Relaxed structures: HfC

In HfC, one C atom in 16 was replaced by B, O or Cl. All runs used one cell of 32 atoms, in which the atoms and the lattice relaxed.

Cl substituting for C in HfC (Fm-3m), 1 in 16, relaxed in PBE (VASP):
{"group": "Im-3m", "cell": {"a": 9.37}, "sites": [["C", "6b", 0, 0, 0.5], ["C", "24h", 0, 0.2493, 0.2493], ["Cl", "2a", 0, 0, 0], ["Hf", "8c", 0.25, 0.25, 0.25], ["Hf", "12d", 0, 0.25, 0.5], ["Hf", "12e", 0, 0, 0.2681]]}
